Co2In2SnSb (R3m)

This crystal was derived from Au2In2SnSb (R3m; itself made from AuIn2 by substitution) by replacing Au by Co.

The DFT code relaxed the cell in r2SCAN, with the DFT code's soft PAW datasets, plane waves to 500 eV, Gaussian smearing of 0.1 eV. A copy was also relaxed with PBEsol and the machine-learned potential MACE-MPA-0.

Computing times, on virtual CPUs of a shared AMD EPYC server
Method | k-points | One run
r2SCAN | 9×9×9 | 1.9 min on 1 CPU
PBEsol | 9×9×9 | 72 s on 1 CPU
r2SCAN+rVV10 | 9×9×9 | 78 s on 1 CPU
MACE-MPA-0 | n/a | under 1 s on 1 CPU
One run is the wall time to compute the 6-atom cell from scratch, at fixed geometry with those k-points, plus any analysis of its bands, orbitals and charges, which differs between methods.

The properties listed below are for a state with no moment on Co. The density of states is a broadened average over interpolated bands, and can be 20% or more from the value at the Fermi level itself.

The crystal is trigonal (R3m). Its primitive cell in POSCAR format:
Co2In2SnSb
1.0
-4.3266 0 0
2.1633 -3.747 0
2.1633 1.249 7.1498
In Sn Sb Co
2 1 1 2
Direct
0.2504 0.1252 0.3756
0.7442 0.8721 0.6163
0.7579 0.379 0.1369
0.2463 0.6232 0.8695
0.9967 0.9983 0.995
0.0044 0.5022 0.5066

Property | r2SCAN | PBEsol | MACE-MPA-0
Formation energy (eV/atom) | 0.061 | −0.041 | −0.034
Volume per atom (Å³) | 19.32 | 19.05 | 19.66
Bulk modulus (GPa) | 100 | 102 | 85
Density of states at E_F (states/eV per atom) | 0.68 | 0.71 | n/a
Shear modulus (GPa) | 39 | 39 | 41
Debye temperature from elasticity (K) | 268 | 267 | 275
Highest phonon at Γ (cm⁻¹) | n/a | 202 | 192

It has no band gap in r2SCAN.

At 0 K, PBEsol finds no imaginary vibration at the zone centre. In r2SCAN it is unstable against its elements.